Relaxed structures: SnC

One point defect at a time was put into SnC: C vacancy; Sn vacancy. The perfect cell has 32 atoms. Its lattice was held, and the atoms relaxed.

A neutral C vacancy in SnC (F-43m), 32-atom cell, spin-polarized, relaxed in PBE (VASP):
{"group": "I-43m", "cell": {"a": 10.175}, "sites": [["C", "6b", 0, 0, 0.5], ["C", "24g", 0.0002, 0.2498, 0.7502], ["Sn", "8c", 0.1213, 0.1213, 0.1213], ["Sn", "24g", 0.1251, 0.1251, 0.6255]]}

A neutral Sn vacancy in SnC (F-43m), 32-atom cell, spin-polarized, relaxed in PBE (VASP):
{"group": "I-43m", "cell": {"a": 10.175}, "sites": [["C", "8c", 0.1377, 0.1377, 0.8623], ["C", "24g", 0.1243, 0.3753, 0.6247], ["Sn", "6b", 0, 0, 0.5], ["Sn", "24g", 0.0018, 0.2497, 0.2497]]}
